Computed properties of HfPt2Se3Te3 (Cm)

The starting structure is that of PtSe2 (P-3m1), with 1/3 of the Pt replaced by Hf and 1/2 of the Se replaced by Te in one ordered arrangement.

Structure relaxed by r2SCAN+D3(BJ) in our DFT code. Also run on that structure: the hybrid HSE06+D3(BJ) (our DFT code). Relaxed separately: rVV10 (our DFT code).

Computing times, on virtual CPUs of a shared AMD EPYC server
Method | k-points | One run
r2SCAN+D3(BJ) (our DFT code) | 9×6×9 | 2.4 min on 4 CPUs
r2SCAN+D3(BJ) (VASP) | 9×6×9 | not given
rVV10 (our DFT code) | 9×6×9 | 3 min on 2 CPUs
r2SCAN (our DFT code) | 9×6×9 | 2.3 min on 4 CPUs
HSE06+D3(BJ) (our DFT code) | 5×3×5 | 73 s on 4 CPUs
One run is the wall time to compute the 9-atom cell from scratch, at fixed geometry with those k-points, plus any analysis of its bands, orbitals and charges, which differs between methods.

Spin-orbit coupling is left out of the properties listed below, though the crystal holds Pt and Te. The density of states is a broadened average over interpolated bands, and can be 20% or more from the value at the Fermi level itself.

Property | Method and value
Band gap (eV) | r2SCAN+D3(BJ) gives 0.07, HSE06+D3(BJ) gives 0.31, rVV10 gives 0.00
Formation energy (eV/atom) | r2SCAN+D3(BJ) gives −0.702, rVV10 gives −0.563
Volume per atom (Å³) | r2SCAN+D3(BJ) gives 25.36, rVV10 gives 26.09
Density of states at E_F (states/eV per atom) | rVV10 gives 0.28

data_HfPt2Se3Te3
_symmetry_space_group_name_H-M 'Cm'
_symmetry_Int_Tables_number 8
_cell_length_a 19.304
_cell_length_b 3.86
_cell_length_c 6.129
_cell_angle_alpha 90
_cell_angle_beta 91.59
_cell_angle_gamma 90
loop_
_atom_site_label
_atom_site_fract_x
_atom_site_fract_y
_atom_site_fract_z
Se1 0.4479 0 0.7539
Se2 0.889 0 0.2853
Se3 0.2204 0 0.2129
Te1 0.5544 0 0.2315
Te2 0.7783 0 0.7312
Te3 0.1044 0 0.7684
Hf1 0.347 0 0.0216
Pt1 0.9916 0 0.0055
Pt2 0.6668 0 0.9897